Relaxed structures: BaCaF4

Biaxial strain was applied to BaCaF4 in the (11-20) plane. Positive strain is tensile. Indices refer to the conventional cell of the ordered crystal (R-3m). On the cubic axes of the simpler crystal in which Ca and Ba aren't told apart, (11-20) is of the type {110}. The atoms and the rest of the lattice relaxed, so that the only stress is the imposed one.

BaCaF4 (R-3m), -0.75% biaxial strain in the (11-20) plane, relaxed in PBEsol (Quantum ESPRESSO):
{"group": "C2/m", "cell": {"a": 7.099, "b": 4.169, "c": 7.014, "beta": 109.72}, "sites": [["Ba", "2a", 0, 0, 0], ["Ca", "2d", 0, 0.5, 0.5], ["F", "4i", 0.113, 0.5, 0.8463], ["F", "4i", 0.1348, 0, 0.4012]]}

BaCaF4 (R-3m), +0.75% biaxial strain in the (11-20) plane, relaxed in PBEsol (Quantum ESPRESSO):
{"group": "C2/m", "cell": {"a": 7.206, "b": 4.092, "c": 7.12, "beta": 109.72}, "sites": [["Ba", "2a", 0, 0, 0], ["Ca", "2d", 0, 0.5, 0.5], ["F", "4i", 0.1173, 0.5, 0.8449], ["F", "4i", 0.1319, 0, 0.399]]}

BaCaF4 (R-3m), +1.5% biaxial strain in the (11-20) plane, relaxed in PBEsol (Quantum ESPRESSO):
{"group": "C2/m", "cell": {"a": 7.26, "b": 4.056, "c": 7.173, "beta": 109.72}, "sites": [["Ba", "2a", 0, 0, 0], ["Ca", "2d", 0, 0.5, 0.5], ["F", "4i", 0.1194, 0.5, 0.8443], ["F", "4i", 0.1303, 0, 0.3979]]}

BaCaF4 (R-3m), +1.5% biaxial strain in the (11-20) plane, other dimensions held, relaxed in PBEsol (Quantum ESPRESSO):
{"group": "C2/m", "cell": {"a": 7.26, "b": 4.13, "c": 7.173, "beta": 109.72}, "sites": [["Ba", "2a", 0, 0, 0], ["Ca", "2d", 0, 0.5, 0.5], ["F", "4i", 0.1171, 0.5, 0.8453], ["F", "4i", 0.1316, 0, 0.3984]]}
